Crystal record: Sc5AuS8 (F-43m)

Sc5AuS8 was built from Sc5AgS8 (F-43m) by replacing Ag by Au.

Method
The geometry is from r2SCAN (our DFT code, 500 eV cutoff) under symmetry constraints. Single-point runs followed with the hybrid HSE06 (Quantum ESPRESSO).

Computing times, on virtual CPUs of a shared AMD EPYC server
Method | k-points | One run
r2SCAN (our DFT code) | 4×4×4 | 35 s on 1 CPU
r2SCAN+SOC (our DFT code) | 4×4×4 | 84 s on 2 CPUs
B1WC (VASP) | 2×2×2 | not given
HSE06 (Quantum ESPRESSO) | 2×2×2 | not given
One run is the wall time to compute the 14-atom cell from scratch, at fixed geometry with those k-points, plus any analysis of its bands, orbitals and charges, which differs between methods.

The formation energy's elemental references include the S8 molecule. For the thermal conductivity, force constants were fitted to randomly displaced supercells, with k-meshes of their own, for the phonons' Boltzmann equation with three-phonon, four-phonon and isotope scattering. The crystal is perfect, ordered and at its 0 K volume, and conduction and scattering by electrons are left out. With r2SCAN or PBEsol, half of about 90 measured crystals came within a fifth and nine in ten within a factor of 2, not counting the softest and most anharmonic, for which no value is given. Heat that tunnels between modes is added, by Wigner's formula. A learned potential lacks long-range dipole forces, and is typically 10 to 25% from DFT.

Structure
The crystal is cubic (F-43m). Its primitive cell in POSCAR format:
Sc5AuS8
1.0
0 5.3508 5.3508
5.3508 0 5.3508
5.3508 5.3508 0
S Sc Au
8 5 1
Direct
0.6172 0.1485 0.6172
0.6172 0.6172 0.1485
0.6172 0.6172 0.6172
0.1485 0.6172 0.6172
0.1337 0.5989 0.1337
0.1337 0.1337 0.5989
0.1337 0.1337 0.1337
0.5989 0.1337 0.1337
0.75 0.75 0.75
0.3703 0.889 0.3703
0.3703 0.3703 0.889
0.3703 0.3703 0.3703
0.889 0.3703 0.3703
0 0 0

Stability
At 0 K, r2SCAN finds no imaginary vibration at the zone centre.

Properties
Property | r2SCAN | HSE06
Band gap (eV) | 1.22 | 1.83
Formation energy (eV/atom) | −1.933 | n/a
Volume per atom (Å³) | 21.89 | n/a
Mean lattice thermal conductivity at 300 K (W/(m K)) | 0.90 | n/a

In r2SCAN the gap is direct; the valence edge is mainly S p and Au d; the conduction edge is mainly Sc d and Au s.